Relaxed structures: ZnSnSb2

In ZnSnSb2, one Sb atom in 16 was replaced by S, Ge or Te. All runs used one cell of 32 atoms, in which the atoms and the lattice relaxed.

S substituting for Sb in ZnSnSb2 (I-42d), 1 in 16, relaxed in r2SCAN (doubtful: the k-mesh, or the interpolation on it, may be too coarse):
32
Lattice="6.3523 -6.3576 -0.0109 -6.3523 -6.3576 0.0109 0.0213 6.3576 -12.3994" pbc="T T T"
Zn 0.018 -0.044 -12.352
Sn -3.103 -3.146 -12.314
Sb -1.344 -4.775 -10.784
Sb 1.453 -1.65 -10.817
Sb -4.888 -1.528 -10.803
Sb -1.409 1.615 -10.848
Sn 3.188 -0.001 -9.317
Zn 0.023 3.208 -9.31
Zn 0.159 -3.269 -9.162
Sn -3.145 0.072 -9.21
S 1.601 -4.644 -7.752
Sb 4.734 -1.774 -7.777
Sb 1.601 1.752 -7.752
Sb -1.531 -1.774 -7.728
Sn -0.004 -6.286 -6.284
Zn 3.044 -3.269 -6.342
Zn -3.172 -3.149 -6.184
Sn 0.015 -0.001 -6.188
Sb 1.738 -7.885 -4.691
Sb 4.547 -4.775 -4.721
Sb 1.749 -1.65 -4.688
Sb -1.741 -4.742 -4.646
Sn -0.046 -9.503 -3.179
Zn -3.168 -6.401 -3.142
Zn 3.165 -6.338 -3.085
Sn 0.016 -3.193 -3.062
Sb -4.783 -4.918 -1.628
Sb -1.585 -7.78 -1.547
Sb 1.613 -4.918 -1.467
Sb -1.585 -1.424 -1.547
Zn -6.336 -6.338 -0.01
Sn -3.186 -3.193 -0.032

S substituting for Sb in ZnSnSb2 (I-42d), 1 in 16, relaxed in PBEsol (doubtful: the k-mesh, or the interpolation on it, may be too coarse):
32
Lattice="6.3398 -6.3465 0.009 -6.3398 -6.3465 -0.009 -0.0174 6.3465 -12.2296" pbc="T T T"
Zn -0.022 -0.053 -12.151
Sn -3.119 -3.124 -12.147
Sb -4.937 -1.516 -10.678
Sb -1.434 1.63 -10.694
Sb -1.353 -4.764 -10.643
Sb 1.408 -1.658 -10.647
Sn 3.163 -0.008 -9.182
Zn 0.005 3.202 -9.173
Sn -3.165 0.05 -9.111
Zn 0.147 -3.301 -9.024
Sb 4.701 -1.79 -7.65
S 1.574 -4.682 -7.641
Sb -1.553 -1.79 -7.633
Sb 1.574 1.753 -7.641
Zn 3.001 -3.301 -6.259
Sn -0.026 -6.296 -6.181
Zn -3.197 -3.145 -6.118
Sn -0.015 -0.008 -6.101
Sb 1.745 -7.863 -4.613
Sb 4.501 -4.764 -4.64
Sb -1.758 -4.717 -4.598
Sb 1.74 -1.658 -4.636
Sn -0.073 -9.47 -3.145
Zn -3.17 -6.4 -3.141
Zn 3.131 -6.308 -3.012
Sn 0.001 -3.179 -3.008
Sb -4.767 -4.9 -1.655
Sb -1.587 -7.719 -1.531
Sb -1.587 -1.38 -1.531
Sb 1.593 -4.9 -1.407
Sn -3.176 -3.179 -0.054
Zn -6.305 -6.308 -0.05

Ge substituting for Sb in ZnSnSb2 (I-42d), 1 in 16, relaxed in r2SCAN (doubtful: the k-mesh, or the interpolation on it, may be too coarse):
32
Lattice="6.323 -6.3198 0.0019 -6.323 -6.3198 -0.0019 -0.0039 6.3198 -12.4699" pbc="T T T"
Zn -6.321 -0.005 -12.461
Sn -3.16 3.154 -12.463
Sn -3.16 -3.154 -12.442
Zn -0.007 -0.008 -12.448
Sb -1.405 -4.737 -10.884
Sb -4.888 -1.557 -10.879
Sb 1.403 -1.61 -10.883
Sb -1.449 1.555 -10.88
Zn -0.02 3.168 -9.352
Zn 0.083 -3.251 -9.254
Sn 3.167 -0.02 -9.344
Sn -3.265 0.109 -9.238
Ge 1.578 -4.528 -7.793
Sb -1.596 -1.731 -7.831
Sb 4.753 -1.731 -7.755
Sb 1.578 1.737 -7.793
Sn 0.099 -6.211 -6.35
Zn 3.074 -3.251 -6.333
Zn -3.146 -3.152 -6.237
Sn -0.011 -0.02 -6.242
Sb 1.721 -7.877 -4.709
Sb -1.717 -4.765 -4.708
Sb 4.561 -4.737 -4.702
Sb 1.754 -1.61 -4.703
Sn -0.007 -9.474 -3.146
Zn -3.16 -6.328 -3.141
Zn 3.154 -6.325 -3.128
Sn -0.006 -3.165 -3.126
Sb -1.581 -7.741 -1.559
Sb -4.743 -4.899 -1.575
Sb -1.581 -1.416 -1.559
Sb 1.58 -4.899 -1.544

Ge substituting for Sb in ZnSnSb2 (I-42d), 1 in 16, relaxed in PBEsol (doubtful: the k-mesh, or the interpolation on it, may be too coarse):
32
Lattice="6.2986 -6.2955 0.0027 -6.2986 -6.2955 -0.0027 -0.0054 6.2955 -12.3437" pbc="T T T"
Sn -3.15 -3.144 -12.317
Zn -6.296 -0.007 -12.334
Zn -0.006 -0.008 -12.323
Sn -3.147 3.143 -12.335
Sb -1.391 -4.721 -10.774
Sb -4.88 -1.552 -10.767
Sb 1.383 -1.605 -10.771
Sb -1.433 1.545 -10.769
Zn -0.022 3.155 -9.257
Zn 0.071 -3.235 -9.164
Sn 3.153 -0.023 -9.247
Sn -3.257 0.112 -9.142
Sb -1.596 -1.733 -7.757
Ge 1.571 -4.489 -7.714
Sb 4.738 -1.733 -7.671
Sb 1.571 1.742 -7.714
Sn 0.101 -6.184 -6.288
Zn 3.071 -3.235 -6.264
Zn -3.134 -3.141 -6.174
Sn -0.01 -0.023 -6.181
Sb 1.724 -7.848 -4.664
Sb -1.723 -4.75 -4.662
Sb 4.534 -4.721 -4.655
Sb 1.76 -1.605 -4.657
Sn -0.006 -9.44 -3.114
Zn -3.15 -6.304 -3.108
Zn 3.14 -6.303 -3.097
Sn -0.009 -3.153 -3.096
Sb -4.724 -4.891 -1.557
Sb -1.575 -7.701 -1.544
Sb 1.573 -4.891 -1.531
Sb -1.575 -1.397 -1.544

Te substituting for Sb in ZnSnSb2 (I-42d), 1 in 16, relaxed in r2SCAN (doubtful: the k-mesh, or the interpolation on it, may be too coarse):
32
Lattice="6.3925 -6.3937 0.0082 -6.3925 -6.3937 -0.0082 -0.0165 6.3937 -12.5396" pbc="T T T"
Sn -3.192 -3.195 -12.541
Sb -1.434 -4.802 -10.975
Sb -4.967 -1.595 -10.993
Sb 1.447 -1.595 -10.981
Sb -1.421 1.633 -10.997
Sn -3.123 -0.052 -9.471
Zn -0.042 -3.146 -9.449
Sn 3.183 0.01 -9.407
Zn 0.016 3.196 -9.411
Sb 4.767 -1.776 -7.872
Te 1.588 -4.681 -7.835
Sb -1.592 -1.776 -7.798
Sb 1.588 1.757 -7.835
Zn -3.233 -3.197 -6.268
Sn -0.007 0.01 -6.263
Sn -0.093 -6.445 -6.208
Zn 3.217 -3.146 -6.221
Sb 1.75 -7.989 -4.685
Sb -1.796 -4.761 -4.682
Sb 4.61 -4.802 -4.695
Sb 1.729 -1.595 -4.69
Sn -0.025 -9.589 -3.138
Zn -3.206 -6.41 -3.14
Zn 3.18 -6.393 -3.115
Sn -0.007 -3.202 -3.114
Sb -1.6 -7.819 -1.57
Sb -4.8 -4.95 -1.592
Sb -1.6 -1.428 -1.57
Sb 1.6 -4.95 -1.547
Zn -6.381 -6.393 -0.024
Zn 0.006 -6.41 0.001
Sn -3.194 -3.202 -0.025

Te substituting for Sb in ZnSnSb2 (I-42d), 1 in 16, relaxed in PBEsol (doubtful: the k-mesh, or the interpolation on it, may be too coarse):
32
Lattice="6.3719 -6.3738 0.0091 -6.3719 -6.3738 -0.0091 -0.0183 6.3738 -12.3902" pbc="T T T"
Sn -3.18 -3.183 -12.387
Zn -0.015 -0.019 -12.385
Sb -4.961 -1.583 -10.864
Sb -1.405 1.631 -10.867
Sb -1.417 -4.789 -10.844
Sb 1.431 -1.59 -10.847
Sn -3.11 -0.051 -9.357
Zn -0.031 -3.148 -9.329
Sn 3.174 0.01 -9.293
Zn 0.019 3.191 -9.301
Sb 4.749 -1.787 -7.779
Te 1.582 -4.657 -7.742
Sb -1.586 -1.787 -7.704
Sb 1.582 1.764 -7.742
Zn -3.228 -3.183 -6.192
Zn 3.194 -3.148 -6.154
Sn -0.011 0.01 -6.19
Sn -0.098 -6.425 -6.136
Sb 1.752 -7.957 -4.628
Sb 4.58 -4.789 -4.639
Sb -1.803 -4.743 -4.626
Sb 1.732 -1.59 -4.637
Sn -0.029 -9.556 -3.106
Zn -3.194 -6.393 -3.107
Zn 3.169 -6.371 -3.071
Sn -0.006 -3.192 -3.077
Sb -1.595 -7.782 -1.551
Sb -4.784 -4.942 -1.581
Sb -1.595 -1.415 -1.551
Sb 1.593 -4.942 -1.521
Zn -6.359 -6.371 -0.031
Sn -3.185 -3.192 -0.025
